Relaxed structures: LiFeF4

Hydrostatic pressure was applied to LiFeF4. The atoms and the lattice relaxed at each pressure.

LiFeF4 (I41/amd), spin-polarized, not the ground state, unstable to distortion according to a learned potential, relaxed in PBE (Quantum ESPRESSO):
{"group": "I4_1/amd", "origin": 2, "cell": {"a": 6.385, "c": 6.901}, "sites": [["F", "16h", 0, 0.0392, 0.6884], ["Fe", "4b", 0, 0.25, 0.375], ["Li", "4a", 0, 0.25, 0.875]]}

LiFeF4 (I41/amd), at 2.5 GPa, spin-polarized, not the ground state, relaxed in PBE (Quantum ESPRESSO):
{"group": "I4_1/amd", "origin": 2, "cell": {"a": 6.312, "c": 6.737}, "sites": [["F", "16h", 0, 0.0447, 0.6843], ["Fe", "4b", 0, 0.25, 0.375], ["Li", "4a", 0, 0.25, 0.875]]}

LiFeF4 (I41/amd), at 5 GPa, spin-polarized, not the ground state, relaxed in PBE (Quantum ESPRESSO):
{"group": "I4_1/amd", "origin": 2, "cell": {"a": 6.26, "c": 6.626}, "sites": [["F", "16h", 0, 0.0477, 0.6826], ["Fe", "4b", 0, 0.25, 0.375], ["Li", "4a", 0, 0.25, 0.875]]}

LiFeF4 (I41/amd), at 7.5 GPa, spin-polarized, not the ground state, relaxed in PBE (Quantum ESPRESSO):
{"group": "I4_1/amd", "origin": 2, "cell": {"a": 6.218, "c": 6.538}, "sites": [["F", "16h", 0, 0.0496, 0.6818], ["Fe", "4b", 0, 0.25, 0.375], ["Li", "4a", 0, 0.25, 0.875]]}
